Computed properties of BaHfSb2 (I4/mmm)

BaHfSb2 was modelled from BaMnSb2 (I4/mmm) by replacing Mn by Hf.

How was it computed?
PBEsol: plane-wave DFT (Quantum ESPRESSO), gave the structure
PET-OMat-S: machine-learned potential, relaxed for itself
rSCAN: meta-GGA DFT (VASP), at the PBEsol geometry

Computing times, on virtual CPUs of a shared server
Method | k-points | One run
PBEsol (Quantum ESPRESSO) | 8×8×8 | 4.3 min on 8 CPUs
rSCAN (VASP) | 8×8×8 | not given
PET-OMat-S | n/a | under 1 s on 1 CPU
One run is the wall time to compute the 8-atom cell from scratch, at fixed geometry with those k-points, plus any analysis of its bands, orbitals and charges, which differs between methods.

A machine-learned potential finds that this structure, once disturbed, distorts and gains at least 8 meV per atom. The density of states is a broadened average over interpolated bands, and can be 20% or more from the value at the Fermi level itself.

Where are the atoms?
Tetragonal, I4/mmm (No. 139), with a = 4.418 Å, c = 25.171 Å
Hf 4d (0, 1/2, 1/4)
Sb 4e (0, 0, 0.3250), 4c (0, 1/2, 0)
Ba 4e (0, 0, 0.1093)

What is known of its stability?
At 0 K, PET-OMat-S finds it unstable, with imaginary vibration at the zone centre (down to 97i cm⁻¹).

What does the calculation predict?
Property | PBEsol | PET-OMat-S | rSCAN
Formation energy (eV/atom) | −0.644 | −0.602 | n/a
Volume per atom (Å³) | 30.70 | 32.31 | n/a
Bulk modulus (GPa) | n/a | 40 | n/a
Density of states at E_F (states/eV per atom) | 0.83 | n/a | 0.75

It has no band gap in PBEsol.